Relaxed structures: BaP2O4H4

In BaP2O4H4, one O atom in 16 was replaced by N, F or Cl. All runs used one cell of 44 atoms, in which the atoms and the lattice relaxed.

BaP2O4H4 (started in Ccce), relaxed in HSE06+D3(BJ):
{"group": "P2/c", "cell": {"a": 8.01, "b": 6.124, "c": 6.248, "beta": 112.95}, "sites": [["Ba", "2e", 0, 0.25, 0.75], ["H", "4g", 0.4199, 0.12, 0.5807], ["H", "4g", 0.4199, 0.38, 0.3392], ["O", "4g", 0.1952, 0.396, 0.497], ["O", "4g", 0.1952, 0.1041, 0.1981], ["P", "4g", 0.301, 0.25, 0.4005]]}

N substituting for O in BaP2O4H4 (Ccce), 1 in 16, spin-polarized, relaxed in r2SCAN+D3(BJ):
44
Lattice="-3.1102 7.5098 0.2292 6.2243 -0.1888 -6.1298 -6.2737 -0.216 -6.1814" pbc="T T T"
O -0.973 1.024 -11.442
N -2.122 5.489 -11.167
H -2.293 2.739 -10.122
H -0.65 4.019 -9.638
P -3.109 1.927 -9.316
Ba -3.123 7.184 -9.016
P 0.036 4.995 -8.891
H -3.82 2.872 -8.547
O -2.228 1.112 -8.392
H -5.463 4.198 -8.052
H 0.846 4.217 -8.047
O -0.951 5.766 -8.036
O -5.339 1.236 -7.11
O 0.916 1.245 -7.13
H -0.858 2.826 -7.106
H 3.571 4.03 -6.775
O -4.036 5.874 -6.773
O 2.142 5.896 -6.795
H -2.426 4.136 -6.563
P -0.047 2.037 -6.272
Ba -3.132 -0.198 -6.152
P -6.304 2.012 -6.237
Ba 3.079 -0.185 -6.134
P 3.043 5.033 -5.932
P -3.153 5.091 -5.825
H -5.589 2.96 -5.48
H 0.67 3.003 -5.536
O -0.933 1.262 -5.32
H -3.97 4.292 -5.007
H 2.314 4.27 -4.989
O -2.198 5.876 -4.949
O -4.07 1.325 -4.048
O 2.19 1.391 -4.018
H -2.314 2.924 -4.014
O -5.297 5.984 -3.688
O 0.901 5.953 -3.674
H -0.721 4.227 -3.438
P -3.122 2.128 -3.182
Ba 0.004 -0.052 -3.078
P 0.005 5.196 -2.717
H -3.857 3.086 -2.459
O -2.226 1.367 -2.228
O -0.954 6.003 -1.865
H -0.841 3.035 -0.875

N substituting for O in BaP2O4H4 (Ccce), 1 in 16, spin-polarized, relaxed in rVV10:
44
Lattice="-3.1287 7.4772 0.042 6.277 -0.0276 -6.1665 -6.3204 -0.0639 -6.2108" pbc="T T T"
O -1.001 1.372 -11.462
N -2.139 5.8 -11.439
H -2.388 3.07 -10.082
H -0.73 4.265 -9.99
P -3.167 2.187 -9.291
Ba -3.153 7.406 -9.25
P 0.012 5.179 -9.198
H -3.926 3.069 -8.476
H 2.329 3.081 -8.511
O -2.229 1.374 -8.386
H -5.543 4.309 -8.368
H 0.785 4.328 -8.367
O -0.954 5.976 -8.309
O -5.382 1.381 -7.107
O 0.934 1.414 -7.112
O 2.151 5.982 -7.063
H -0.802 3.071 -7.045
O -4.078 5.988 -7.043
H -2.382 4.295 -6.918
Ba -3.139 -0.043 -6.183
Ba 3.124 -0.031 -6.166
P -6.336 2.189 -6.215
P -0.02 2.221 -6.222
P 3.118 5.14 -6.21
P -3.145 5.189 -6.122
H -5.577 3.093 -5.426
H 0.737 3.138 -5.441
O -0.953 1.438 -5.288
H -3.929 4.319 -5.322
H 2.438 4.27 -5.3
O -2.197 5.98 -5.21
O -4.106 1.416 -4.039
O 2.197 1.476 -3.998
H -2.394 3.096 -3.932
O -5.319 5.999 -3.944
O 0.95 5.985 -3.932
H -0.758 4.304 -3.765
Ba -0.007 0.006 -3.093
P -3.168 2.221 -3.128
P 0.005 5.221 -2.994
O -2.226 1.44 -2.201
O -0.945 6.043 -2.111
H -2.552 4.239 -0.934
H -0.791 3.113 -0.824

N substituting for O in BaP2O4H4 (Ccce), 1 in 16, spin-polarized, relaxed in HSE06+D3(BJ):
44
Lattice="-3.1091 7.344 0.0387 6.2417 -0.0214 -6.1175 -6.2814 -0.0591 -6.1579" pbc="T T T"
O -0.986 1.366 -11.373
N -2.139 5.714 -11.352
H -2.384 3.041 -9.989
H -0.72 4.184 -9.915
Ba -0.024 -0.056 -9.213
P -3.149 2.16 -9.208
P 0.011 5.089 -9.129
H -3.898 3.032 -8.4
H 2.326 3.048 -8.447
O -2.222 1.363 -8.321
H -5.514 4.225 -8.307
H 0.768 4.241 -8.307
O -0.94 5.873 -8.255
O -5.358 1.359 -7.037
O 0.927 1.407 -7.039
H -0.791 3.034 -6.979
O -4.043 5.881 -6.982
O 2.144 5.874 -6.996
H -2.371 4.211 -6.867
P -6.295 2.156 -6.16
P -0.019 2.192 -6.163
P 3.101 5.042 -6.169
Ba -3.116 -0.042 -6.131
Ba 3.107 -0.024 -6.115
P -3.122 5.097 -6.078
H -5.544 3.052 -5.381
H 0.719 3.103 -5.387
H -3.893 4.231 -5.287
H 2.448 4.164 -5.278
O -0.938 1.416 -5.25
O -2.188 5.873 -5.18
O -4.07 1.396 -3.997
O 2.191 1.46 -3.955
H -2.383 3.056 -3.898
O -5.294 5.887 -3.906
O 0.939 5.876 -3.898
H -0.744 4.215 -3.74
Ba -0.008 0.006 -3.068
P -3.147 2.187 -3.102
P 0.008 5.125 -2.977
O -2.218 1.422 -2.189
O -0.93 5.932 -2.109
H -2.522 4.169 -0.943
H -0.774 3.073 -0.814

F substituting for O in BaP2O4H4 (Ccce), 1 in 16, spin-polarized, relaxed in r2SCAN+D3(BJ):
44
Lattice="-3.079 7.6441 0.3171 6.2118 -0.2378 -6.1539 -6.2169 -0.2862 -6.1598" pbc="T T T"
O -0.946 0.939 -11.504
F -1.96 5.92 -10.821
H -2.259 2.623 -10.158
H -0.733 4.143 -9.607
P -3.093 1.829 -9.346
Ba -3.059 7.245 -8.942
P 0.03 5.039 -8.833
H -3.803 2.796 -8.605
O -2.226 1.02 -8.41
H -5.345 4.187 -7.997
H 0.807 4.16 -8.049
O -0.882 5.819 -7.911
O -5.31 1.17 -7.164
O 0.916 1.193 -7.123
H -0.896 2.731 -7.118
O -4.003 5.912 -6.693
O 2.24 5.911 -6.689
H -2.385 4.18 -6.47
P -6.266 1.955 -6.292
P -0.071 1.966 -6.275
Ba 3.069 -0.238 -6.155
P 2.802 4.68 -6.022
Ba -6.238 7.354 -5.829
P -3.116 5.141 -5.742
H -5.543 2.914 -5.554
H 0.617 2.958 -5.543
O -0.941 1.176 -5.322
H -3.927 4.343 -4.913
O -2.162 5.936 -4.874
H 2.508 4.558 -4.655
O 2.158 1.359 -4.075
O -4.041 1.361 -4.05
H -2.235 2.908 -3.98
O 0.926 6.023 -3.633
O -5.25 6.055 -3.581
H -0.663 4.269 -3.399
P -3.067 2.112 -3.171
Ba 0.019 -0.123 -3.102
P 0.048 5.248 -2.674
H -3.764 3.074 -2.408
O -2.194 1.298 -2.237
O -0.921 6.031 -1.813
H -0.861 3.041 -0.96
H -2.043 4.663 -0.076

F substituting for O in BaP2O4H4 (Ccce), 1 in 16, spin-polarized, relaxed in rVV10:
44
Lattice="-3.1282 7.5824 0.1007 6.2741 -0.0761 -6.166 -6.2918 -0.0987 -6.1844" pbc="T T T"
O -0.988 1.296 -11.49
F -2.002 6.194 -11.132
H -2.362 2.984 -10.118
H -0.817 4.373 -9.99
P -3.151 2.126 -9.305
P -0.02 5.203 -9.159
Ba -3.125 7.447 -9.189
H -3.896 3.04 -8.512
H 2.432 3.069 -8.473
O -2.224 1.318 -8.392
H 0.717 4.252 -8.399
H -5.478 4.315 -8.323
O -0.926 5.987 -8.201
O -5.365 1.364 -7.139
O 0.931 1.369 -7.103
H -0.834 2.997 -7.038
O -4.082 6.014 -6.978
O 2.171 5.989 -6.975
H -2.394 4.311 -6.829
P 2.786 4.747 -6.317
Ba 3.103 -0.075 -6.17
P -6.317 2.161 -6.239
P -0.038 2.16 -6.215
Ba -6.303 7.48 -6.074
P -3.153 5.224 -6.048
H -5.562 3.066 -5.447
H 0.698 3.092 -5.434
O -0.956 1.361 -5.28
H -3.938 4.369 -5.231
O -2.199 6.023 -5.148
H 2.578 4.661 -4.916
O 2.176 1.446 -4.026
O -4.091 1.469 -4.025
H -2.312 3.079 -3.92
O 0.932 6.049 -3.893
O -5.311 6.069 -3.866
H -0.723 4.318 -3.743
P -3.116 2.227 -3.119
P 0.013 5.248 -2.961
Ba -3.123 7.534 -2.998
O -2.199 1.403 -2.203
O -0.96 6.029 -2.066
H -0.8 3.125 -0.873
H -2.108 4.636 -0.432

F substituting for O in BaP2O4H4 (Ccce), 1 in 16, spin-polarized, relaxed in HSE06+D3(BJ):
44
Lattice="-3.1071 7.4699 0.1205 6.2295 -0.0913 -6.119 -6.2402 -0.1091 -6.1306" pbc="T T T"
O -0.968 1.257 -11.408
F -2.001 6.064 -11.029
H -2.327 2.916 -10.031
H -0.784 4.261 -9.87
P -3.116 2.072 -9.229
P -0.008 5.101 -9.054
Ba -3.098 7.311 -9.097
H -3.844 2.986 -8.448
H 2.422 3.014 -8.424
O -2.212 1.271 -8.33
H 0.731 4.175 -8.294
H -5.434 4.23 -8.229
O -0.911 5.87 -8.12
O -5.329 1.34 -7.077
O 0.919 1.342 -7.043
H -0.827 2.942 -6.991
O -4.045 5.907 -6.889
O 2.175 5.888 -6.885
H -2.389 4.218 -6.737
P -6.27 2.122 -6.194
P -0.039 2.118 -6.173
P 2.787 4.68 -6.226
Ba 3.08 -0.086 -6.124
P -3.133 5.133 -5.971
Ba -6.263 7.353 -6
H -5.53 3.029 -5.416
H 0.683 3.05 -5.404
O -0.94 1.334 -5.25
H -3.91 4.291 -5.158
O -2.189 5.918 -5.09
H 2.544 4.55 -4.854
O -4.055 1.44 -3.987
O 2.17 1.424 -3.993
H -2.299 3.028 -3.9
O 0.911 5.942 -3.84
O -5.28 5.974 -3.802
H -0.712 4.224 -3.679
Ba 0.008 -0.048 -3.078
P -3.093 2.189 -3.101
P 0.01 5.158 -2.916
O -2.19 1.383 -2.196
O -0.95 5.927 -2.039
H -0.799 3.081 -0.877
H -2.086 4.548 -0.385

Cl substituting for O in BaP2O4H4 (Ccce), 1 in 16, spin-polarized, relaxed in r2SCAN+D3(BJ):
44
Lattice="-2.9204 7.6307 0.3492 6.2007 -0.1365 -6.2494 -6.2769 -0.4706 -6.3359" pbc="T T T"
O -0.942 0.781 -11.634
Cl -1.916 5.156 -10.995
H -2.303 2.539 -10.328
P -3.137 1.736 -9.537
H -0.329 3.989 -9.427
Ba -0.056 -0.444 -9.298
H -3.905 2.679 -8.826
H 2.103 2.698 -8.806
P 0.289 5.07 -8.775
O -2.28 0.969 -8.546
H -5.314 4.186 -7.989
O -0.726 5.843 -7.955
H 1.107 4.361 -7.877
O -5.361 1.053 -7.254
H -0.837 2.738 -7.284
O 0.907 1.132 -7.179
O 2.45 6.108 -6.929
P 3.279 4.842 -6.767
O -3.833 5.916 -6.696
P -0.074 1.967 -6.386
H -2.177 4.23 -6.429
Ba -3.13 -0.322 -6.27
P -6.313 1.77 -6.32
H 2.554 3.823 -6.095
Ba 0.227 7.392 -5.83
P -2.938 5.179 -5.719
H -5.6 2.727 -5.567
H 0.622 2.944 -5.643
O -1.01 1.236 -5.445
H -3.756 4.382 -4.9
O -2.013 6.009 -4.853
O -4.065 1.052 -4.104
O 2.221 1.401 -4.1
H -2.454 2.806 -4.021
O -5.062 5.981 -3.51
O 1.114 6.095 -3.544
Ba 0 0.055 -3.161
P -3.229 1.95 -3.216
H -0.559 4.419 -3.228
P 0.193 5.412 -2.561
O -2.301 1.302 -2.211
H -2.796 4.385 -1.815
O -0.749 6.294 -1.763
H -0.907 3.047 -0.751

Cl substituting for O in BaP2O4H4 (Ccce), 1 in 16, spin-polarized, relaxed in rVV10:
44
Lattice="-2.944 7.655 0.3259 6.2204 -0.1281 -6.2799 -6.3159 -0.446 -6.3858" pbc="T T T"
O -0.973 0.848 -11.698
Cl -1.943 5.21 -11.056
H -2.338 2.615 -10.384
P -3.174 1.799 -9.588
H -0.375 4.003 -9.507
Ba -0.073 -0.399 -9.357
H -3.957 2.736 -8.86
P 0.264 5.087 -8.856
H 2.101 2.733 -8.847
O -2.299 1.022 -8.588
H -5.337 4.192 -8.115
H 1.088 4.369 -7.954
O -0.752 5.885 -8.021
O -5.387 1.077 -7.314
H -0.867 2.791 -7.301
O 0.902 1.171 -7.228
O 2.423 6.137 -6.987
P 3.254 4.849 -6.794
O -3.881 5.935 -6.791
H -2.191 4.248 -6.536
P -6.341 1.822 -6.372
P -0.087 2.008 -6.408
Ba -3.151 -0.312 -6.319
H 2.486 3.848 -6.109
Ba 0.208 7.446 -5.891
P -2.966 5.189 -5.807
H 0.625 2.982 -5.652
H -5.605 2.779 -5.618
O -1.029 1.257 -5.456
H -3.788 4.377 -4.985
O -2.033 6.03 -4.924
O -4.088 1.08 -4.15
O 2.214 1.428 -4.117
H -2.461 2.856 -4.053
O -5.089 5.988 -3.579
O 1.112 6.129 -3.611
H -0.57 4.424 -3.317
Ba 0.001 0.045 -3.18
P -3.239 1.985 -3.246
P 0.189 5.411 -2.624
O -2.294 1.325 -2.232
H -2.843 4.356 -1.812
O -0.768 6.281 -1.791
H -0.896 3.083 -0.766

Cl substituting for O in BaP2O4H4 (Ccce), 1 in 16, spin-polarized, relaxed in HSE06+D3(BJ):
44
Lattice="-2.9292 7.5068 0.295 6.1819 -0.1052 -6.2288 -6.2525 -0.4027 -6.309" pbc="T T T"
O -0.934 0.891 -11.579
Cl -1.894 5.137 -11.007
H -2.295 2.633 -10.268
P -3.12 1.82 -9.481
H -0.342 3.926 -9.447
Ba -0.053 -0.368 -9.272
H 2.084 2.723 -8.763
P 0.276 5.011 -8.804
H -3.882 2.749 -8.75
O -2.256 1.046 -8.508
H -5.311 4.124 -8.054
O -0.736 5.786 -7.989
H 1.094 4.312 -7.902
O -5.33 1.125 -7.21
H -0.835 2.791 -7.231
O 0.903 1.188 -7.145
O 2.432 6.053 -6.941
P 3.244 4.783 -6.758
O -3.845 5.847 -6.752
H -2.198 4.161 -6.51
Ba -3.108 -0.263 -6.26
P -6.28 1.842 -6.281
P -0.068 2.017 -6.343
H 2.502 3.789 -6.073
Ba 0.206 7.318 -5.866
P -2.953 5.099 -5.786
H 0.632 2.986 -5.599
H -5.567 2.794 -5.526
O -0.999 1.286 -5.404
H -3.774 4.295 -4.98
O -2.029 5.913 -4.912
O -4.042 1.078 -4.102
O 2.209 1.43 -4.07
H -2.45 2.843 -3.993
O -5.054 5.878 -3.559
O 1.089 5.98 -3.616
H -0.583 4.311 -3.316
P -3.216 1.968 -3.203
Ba 0.004 0.067 -3.145
P 0.171 5.292 -2.639
O -2.286 1.32 -2.207
H -2.817 4.276 -1.815
O -0.765 6.162 -1.83
H -0.892 3.051 -0.741
